Relaxed structures: CaGe2O5

In CaGe2O5, one Ge atom in 8 (5-fold site) was replaced by B, Si or Ga. All runs used one cell of 32 atoms, in which the atoms and the lattice relaxed.

CaGe2O5 (Pbam), relaxed in r2SCAN:
{"group": "Pbam", "cell": {"a": 7.314, "b": 8.294, "c": 5.722}, "sites": [["Ca", "4g", 0.1352, 0.3337, 0], ["Ge", "4e", 0, 0, 0.2466], ["Ge", "4h", 0.1086, 0.6458, 0.5], ["O", "4f", 0, 0.5, 0.2918], ["O", "4g", 0.1573, 0.0552, 0], ["O", "4h", 0.1567, 0.0719, 0.5], ["O", "8i", 0.1057, 0.7926, 0.2602]]}

CaGe2O5 (Pbam), relaxed in PBE0:
{"group": "Pbam", "cell": {"a": 7.341, "b": 8.274, "c": 5.716}, "sites": [["Ca", "4g", 0.1368, 0.3341, 0], ["Ge", "4e", 0, 0, 0.2468], ["Ge", "4h", 0.1092, 0.6453, 0.5], ["O", "4f", 0, 0.5, 0.2926], ["O", "4g", 0.1558, 0.0551, 0], ["O", "4h", 0.1569, 0.0717, 0.5], ["O", "8i", 0.1046, 0.7927, 0.2612]]}

Si substituting for Ge (5-fold site) in CaGe2O5 (Pbam), 1 in 8, relaxed in r2SCAN:
32
Lattice="0 0 5.7023 7.2705 0.0045 0 0.0051 8.2481 0" pbc="T T T"
O 1.156 0.42 0
Ca 4.629 1.377 0
Ca 0.969 2.754 0
O 4.779 3.675 0
O 2.475 4.583 0
Ca 6.315 5.482 0
Ca 2.648 6.866 0
O 6.14 7.775 0
Ge 3.619 4.134 1.409
Ge 0.015 8.221 1.416
O 6.527 1.728 1.477
O 2.85 2.425 1.485
O 4.398 5.837 1.483
O 0.765 6.483 1.566
O 3.632 0.009 1.658
O 0.053 4.176 1.703
O 1.143 0.581 2.851
Ge 2.845 1.21 2.851
Ge 6.506 2.945 2.851
O 4.772 3.537 2.851
O 2.429 4.755 2.851
Si 0.806 5.308 2.851
Ge 4.419 7.05 2.851
O 6.118 7.687 2.851
O 3.632 0.009 4.044
O 0.053 4.176 4
O 0.765 6.483 4.136
O 6.527 1.728 4.225
O 2.85 2.425 4.217
O 4.398 5.837 4.219
Ge 3.619 4.134 4.294
Ge 0.015 8.221 4.287

Si substituting for Ge (5-fold site) in CaGe2O5 (Pbam), 1 in 8, relaxed in PBEsol:
32
Lattice="0 0 5.7114 7.2784 0.0047 0 0.0053 8.2533 0" pbc="T T T"
O 1.168 0.423 0
Ca 4.634 1.38 0
Ca 0.97 2.753 0
O 4.794 3.674 0
O 2.467 4.589 0
Ca 6.323 5.487 0
Ca 2.649 6.868 0
O 6.137 7.776 0
Ge 3.623 4.137 1.409
Ge 0.015 8.227 1.415
O 6.529 1.734 1.464
O 2.847 2.422 1.472
O 4.409 5.845 1.471
O 0.771 6.483 1.559
O 3.636 0.008 1.652
O 0.055 4.18 1.699
O 1.138 0.595 2.856
Ge 2.852 1.215 2.856
Ge 6.517 2.943 2.856
O 4.771 3.528 2.856
O 2.437 4.766 2.856
Si 0.805 5.313 2.856
Ge 4.42 7.05 2.856
O 6.129 7.687 2.856
O 0.055 4.18 4.012
O 3.636 0.008 4.059
O 6.529 1.734 4.248
O 2.847 2.422 4.239
O 4.409 5.845 4.241
O 0.771 6.483 4.152
Ge 3.623 4.137 4.303
Ge 0.015 8.227 4.296

Si substituting for Ge (5-fold site) in CaGe2O5 (Pbam), 1 in 8, relaxed in HSE06:
32
Lattice="0 0 5.6965 7.2988 0.0045 0 0.0051 8.2285 0" pbc="T T T"
O 1.151 0.416 0
Ca 4.661 1.372 0
Ca 0.987 2.748 0
O 4.785 3.667 0
O 2.495 4.572 0
Ca 6.327 5.465 0
Ca 2.649 6.852 0
O 6.176 7.757 0
Ge 3.632 4.125 1.408
Ge 0.016 8.201 1.416
O 6.563 1.724 1.481
O 2.869 2.42 1.489
O 4.405 5.824 1.488
O 0.76 6.468 1.569
O 3.648 0.01 1.661
O 0.052 4.165 1.704
O 1.15 0.577 2.848
Ge 2.853 1.204 2.848
Ge 6.528 2.943 2.848
O 4.792 3.532 2.848
O 2.434 4.741 2.848
Si 0.808 5.292 2.848
Ge 4.44 7.037 2.848
O 6.142 7.67 2.848
O 3.648 0.01 4.036
O 0.052 4.165 3.992
O 0.76 6.468 4.128
O 6.563 1.724 4.216
O 2.869 2.42 4.207
O 4.405 5.824 4.209
Ge 3.632 4.125 4.288
Ge 0.016 8.201 4.281

Si substituting for Ge (5-fold site) in CaGe2O5 (Pbam), 1 in 8, relaxed in PBE0:
32
Lattice="0 0 5.696 7.2951 0.0045 0 0.0051 8.2281 0" pbc="T T T"
O 1.151 0.417 0
Ca 4.658 1.372 0
Ca 0.985 2.748 0
O 4.783 3.667 0
O 2.493 4.572 0
Ca 6.324 5.465 0
Ca 2.649 6.852 0
O 6.172 7.757 0
Ge 3.63 4.124 1.408
Ge 0.016 8.201 1.415
O 6.559 1.724 1.481
O 2.867 2.42 1.489
O 4.403 5.823 1.487
O 0.76 6.468 1.568
O 3.646 0.01 1.661
O 0.052 4.165 1.704
O 1.149 0.577 2.848
Ge 2.851 1.204 2.848
Ge 6.524 2.942 2.848
O 4.789 3.53 2.848
O 2.433 4.741 2.848
Si 0.808 5.292 2.848
Ge 4.438 7.037 2.848
O 6.139 7.67 2.848
O 3.646 0.01 4.035
O 0.052 4.165 3.992
O 0.76 6.468 4.128
O 6.559 1.724 4.215
O 2.867 2.42 4.207
O 4.403 5.823 4.209
Ge 3.63 4.124 4.288
Ge 0.016 8.201 4.281

Ga substituting for Ge (5-fold site) in CaGe2O5 (Pbam), 1 in 8, spin-polarized, relaxed in r2SCAN:
32
Lattice="0 0 5.72 7.3676 -0.0181 0 -0.0202 8.3178 0" pbc="T T T"
O 1.147 0.48 0
Ca 4.658 1.375 0
Ca 1.049 2.776 0
O 4.824 3.693 0
O 2.528 4.609 0
Ca 6.35 5.541 0
Ca 2.666 6.923 0
O 6.173 7.875 0
Ge 3.679 4.154 1.423
O 0.739 6.624 1.431
Ge 7.342 8.297 1.407
O 6.574 1.711 1.488
O 2.915 2.409 1.483
O 4.468 5.879 1.485
O 7.328 4.09 1.66
O 3.655 8.298 1.67
O 1.143 0.604 2.86
Ge 2.876 1.195 2.86
Ge 6.537 2.926 2.86
O 4.837 3.535 2.86
O 2.579 4.711 2.86
Ga 0.827 5.408 2.86
Ge 4.471 7.091 2.86
O 6.188 7.727 2.86
O 3.655 8.298 4.05
O 7.328 4.09 4.06
O 6.574 1.711 4.232
O 2.915 2.409 4.237
O 4.468 5.879 4.235
Ge 3.679 4.154 4.296
O 0.739 6.624 4.289
Ge 7.342 8.297 4.313

Ga substituting for Ge (5-fold site) in CaGe2O5 (Pbam), 1 in 8, spin-polarized, relaxed in PBEsol:
32
Lattice="0 0 5.7293 7.3806 -0.019 0 -0.0213 8.3106 0" pbc="T T T"
O 1.158 0.482 0
Ca 4.665 1.376 0
Ca 1.039 2.783 0
O 4.839 3.683 0
O 2.524 4.611 0
Ca 6.363 5.525 0
Ca 2.671 6.915 0
O 6.172 7.864 0
Ge 3.685 4.149 1.424
O 0.748 6.614 1.422
Ge 7.352 8.29 1.409
O 6.579 1.711 1.479
O 2.912 2.403 1.471
O 4.483 5.877 1.472
O 7.347 4.09 1.643
O 3.66 8.291 1.666
O 1.139 0.612 2.865
Ge 2.883 1.199 2.865
Ge 6.56 2.936 2.865
O 4.839 3.52 2.865
O 2.589 4.722 2.865
Ga 0.818 5.388 2.865
Ge 4.475 7.079 2.865
O 6.204 7.706 2.865
O 7.347 4.09 4.086
O 3.66 8.291 4.064
O 6.579 1.711 4.25
O 2.912 2.403 4.259
Ge 3.685 4.149 4.306
O 4.483 5.877 4.258
O 0.748 6.614 4.308
Ge 7.352 8.29 4.321

Ga substituting for Ge (5-fold site) in CaGe2O5 (Pbam), 1 in 8, spin-polarized, relaxed in HSE06:
32
Lattice="0 0 5.7153 7.3707 -0.0028 0 -0.0029 8.3568 0" pbc="T T T"
O 1.134 0.502 0
Ca 4.668 1.382 0
Ca 1.078 2.754 0
O 4.842 3.732 0
O 2.538 4.623 0
Ca 6.333 5.632 0
Ca 2.653 6.972 0
O 6.195 7.923 0
Ge 3.691 4.18 1.421
O 0.747 6.673 1.416
Ge 7.364 8.349 1.399
O 6.58 1.714 1.476
O 2.937 2.427 1.488
O 4.469 5.913 1.491
O 3.672 8.343 1.674
O 7.351 4.122 1.774
O 1.144 0.612 2.858
Ge 2.875 1.201 2.858
Ge 6.5 2.86 2.858
O 4.846 3.56 2.858
O 2.599 4.732 2.858
Ga 0.897 5.531 2.858
Ge 4.494 7.14 2.858
O 6.207 7.773 2.858
O 7.351 4.122 3.942
O 3.672 8.343 4.042
O 6.58 1.714 4.239
O 2.937 2.427 4.227
O 4.469 5.913 4.224
Ge 3.691 4.18 4.294
O 0.747 6.673 4.3
Ge 7.364 8.349 4.316

Ga substituting for Ge (5-fold site) in CaGe2O5 (Pbam), 1 in 8, spin-polarized, relaxed in PBE0:
32
Lattice="0 0 5.7155 7.3681 -0.0039 0 -0.0041 8.3555 0" pbc="T T T"
O 1.134 0.501 0
Ca 4.666 1.381 0
Ca 1.078 2.753 0
O 4.84 3.731 0
O 2.537 4.623 0
Ca 6.33 5.629 0
Ca 2.651 6.97 0
O 6.191 7.922 0
Ge 3.689 4.179 1.42
O 0.744 6.67 1.416
Ge 7.36 8.346 1.399
O 6.577 1.714 1.476
O 2.936 2.426 1.488
O 4.467 5.912 1.491
O 3.668 8.341 1.674
O 7.349 4.118 1.771
O 1.143 0.612 2.858
Ge 2.874 1.2 2.858
Ge 6.497 2.859 2.858
O 4.844 3.561 2.858
O 2.597 4.73 2.858
Ga 0.897 5.531 2.858
Ge 4.491 7.138 2.858
O 6.203 7.774 2.858
O 7.349 4.118 3.945
O 3.668 8.341 4.042
O 6.577 1.714 4.24
O 2.936 2.426 4.227
O 4.467 5.912 4.224
Ge 3.689 4.179 4.295
O 0.744 6.67 4.3
Ge 7.36 8.346 4.316
